Computed properties of CsNaTeS2Se2 (Cm)

CsNaTeS2Se2 was built from K2TeS2Se2 (Cm; itself made from Rb2TeSe4 by substitution) by replacing 50% of the K by Na in an ordered pattern, then replacing K by Cs.

Method
The geometry is from PBE (GPAW, 500 eV cutoff) under symmetry constraints. Single-point runs followed with the hybrid HSE06+D3(BJ) (VASP). Values from the machine-learned potential PET-OMat-S follow a separate relaxation.

Computing times, on virtual CPUs of a shared server
Method | k-points | One run
PBE (GPAW) | 4×4×5 | 91 s on 2 CPUs
rSCAN (VASP) | 4×4×5 | not given
HSE06+D3(BJ) (VASP) | 2×2×3 | not given
PET-OMat-S | n/a | under 1 s on 1 CPU
One run is the wall time to compute the 7-atom cell from scratch, at fixed geometry with those k-points, plus any analysis of its bands, orbitals and charges, which differs between methods.

The HSE06+D3(BJ) k-mesh misses a band edge, which was reached by a step of 0.45 eV along the PBE bands. Spin-orbit coupling is left out of the properties listed below, though the crystal holds Te. The formation energy's elemental references include the S8 molecule. In PBE, the conduction edge lies off the points of symmetry and was only roughly located, which at times puts the electron mass 10% or more off.

Structure
The crystal is monoclinic (Cm). Its primitive cell in extended XYZ format, in Å:
7
Lattice="-4.4433 5.2095 -0.4821 4.4433 5.2095 -0.4821 0 -1.62 -5.0538" pbc="T T T"
S -2.294 4.838 -3.726
S 2.294 4.838 -3.726
Na 0 6.719 -3.241
Cs 0 2.254 -4.045
Se 2.549 3.877 -1.732
Se -2.549 3.877 -1.732
Te 0 8.792 -5.872

Na has 2 S at 3.01, 2 Se at 3.20 and 1 Te at 3.35 Å.

Properties
Property | Method and value
Band gap (eV) | PBE gives 1.27, HSE06+D3(BJ) gives 2.13
Formation energy (eV/atom) | PBE gives −0.544, PET-OMat-S gives −0.539
Volume per atom (Å³) | PBE gives 34.41, PET-OMat-S gives 34.25
Bulk modulus (GPa) | PET-OMat-S gives 13
Harmonic-mean electron mass (m_e) | PBE gives 1.270
Harmonic-mean hole mass (m_e) | PBE gives 0.85

In PBE the gap is indirect; the valence edge is mainly S p and Se p; the conduction edge is mainly Se p, S p and Te p.

Stability
At 0 K, PET-OMat-S finds no imaginary vibration in a supercell of 56 atoms.